Crystal record: MnCr2O4 (C2/m)

MnCr2O4 was built from MnCr2S4 (C2/m) by replacing S by O.

Method
Structure relaxed by PBEsol in the program VASP.

Computing times, on virtual CPUs of a shared server
Method | k-points | One run
PBEsol (VASP) | 9×6×9 | 2.4 min on 6 CPUs
One run is the wall time to compute the 7-atom cell from scratch, at fixed geometry with those k-points, plus any analysis of its bands, orbitals and charges, which differs between methods.

The formation energy's elemental references include antiferromagnetic fcc Mn. Bulk MnCr2O4 was computed with one antiparallel order, which can lower its symmetry. At its relaxed geometry under PBEsol, the parallel order ends about 200 meV per magnetic atom higher, and no other order was tried.

Structure
The crystal is monoclinic (C2/m). Its primitive cell in extended XYZ format, in Å:
7
Lattice="2.9491 0 0 0 -2.3373 -4.4478 -1.4746 5.4342 -0.1539" pbc="T T T"
O 1.475 0.878 -1.39
O 0 2.219 -3.212
O 1.475 3.486 -0.873
O 0 -0.389 -3.729
Cr 1.475 0.825 -3.362
Cr 0 2.272 -1.24
Mn 0 0 0

Mn has 6 O at 2.08 to 2.21 Å; Cr has 6 O at 1.95 to 2.03 Å.

Properties
Band gap (eV): PBEsol gives 0.81
Formation energy (eV/atom): PBEsol gives −1.771
Spin moment per atom (μB): PBEsol gives 0.14
Volume per atom (Å³): PBEsol gives 10.33
Harmonic-mean hole mass (m_e): PBEsol gives 1.05

In PBEsol the valence edge is mainly Mn d and O p; the conduction edge is mainly Cr d.

Experiment
A sample of this composition has been made, with a cell that fits Fd-3m (“Spin Dynamics and Phonons in Chromites CoCr2O4 and MnCr2O4”, 2024).